Relaxed structures: MgTe

In MgTe, one Mg atom in 18 was replaced by Cu, Cd or Bi. All runs used one cell of 36 atoms, in which the atoms and the lattice relaxed.

Cu substituting for Mg in MgTe (P63mc), 1 in 18, spin-polarized, relaxed in PBE (VASP):
{"group": "R3m", "cell": {"a": 13.744, "c": 22.45}, "sites": [["Cu", "3a", 0, 0, 0.7774], ["Mg", "3a", 0, 0, 0.1128], ["Mg", "3a", 0, 0, 0.4451], ["Mg", "9b", 0.1096, 0.2193, 0.6134], ["Mg", "9b", 0.1101, 0.2201, 0.9435], ["Mg", "9b", 0.1106, 0.5553, 0.9455], ["Mg", "18c", 0.0002, 0.3304, 0.7789], ["Te", "3a", 0, 0, 0.32], ["Te", "3a", 0, 0, 0.6602], ["Te", "3a", 0, 0, 0.9877], ["Te", "9b", 0.1044, 0.2088, 0.8178], ["Te", "9b", 0.1102, 0.5551, 0.82], ["Te", "9b", 0.111, 0.2219, 0.4877], ["Te", "18c", 0.0002, 0.3327, 0.9866]]}

Cd substituting for Mg in MgTe (P63mc), 1 in 18, relaxed in PBE (VASP):
{"group": "R3m", "cell": {"a": 13.834, "c": 22.527}, "sites": [["Cd", "3a", 0, 0, 0.7781], ["Mg", "3a", 0, 0, 0.1123], ["Mg", "3a", 0, 0, 0.4455], ["Mg", "9b", 0.1102, 0.5551, 0.2784], ["Mg", "9b", 0.1111, 0.5555, 0.6128], ["Mg", "9b", 0.1111, 0.2222, 0.2788], ["Mg", "18c", 0.0004, 0.3335, 0.1121], ["Te", "3a", 0, 0, 0.3201], ["Te", "3a", 0, 0, 0.6509], ["Te", "3a", 0, 0, 0.9869], ["Te", "9b", 0.1081, 0.554, 0.4876], ["Te", "9b", 0.111, 0.5555, 0.1531], ["Te", "9b", 0.1111, 0.2222, 0.1535], ["Te", "18c", 0.0002, 0.3334, 0.3201]]}

Bi substituting for Mg in MgTe (P63mc), 1 in 18, spin-polarized, relaxed in PBE (VASP):
{"group": "R3m", "cell": {"a": 13.91, "c": 22.66}, "sites": [["Bi", "3a", 0, 0, 0.8054], ["Mg", "3a", 0, 0, 0.1107], ["Mg", "3a", 0, 0, 0.4449], ["Mg", "9b", 0.1076, 0.5538, 0.615], ["Mg", "9b", 0.1089, 0.2179, 0.6103], ["Mg", "9b", 0.111, 0.222, 0.2777], ["Mg", "18c", 0.0058, 0.3358, 0.1095], ["Te", "3a", 0, 0, 0.3191], ["Te", "3a", 0, 0, 0.6503], ["Te", "3a", 0, 0, 0.9853], ["Te", "9b", 0.0831, 0.5416, 0.491], ["Te", "9b", 0.1108, 0.5554, 0.1516], ["Te", "9b", 0.1109, 0.2218, 0.1523], ["Te", "18c", 0.0025, 0.3353, 0.3189]]}
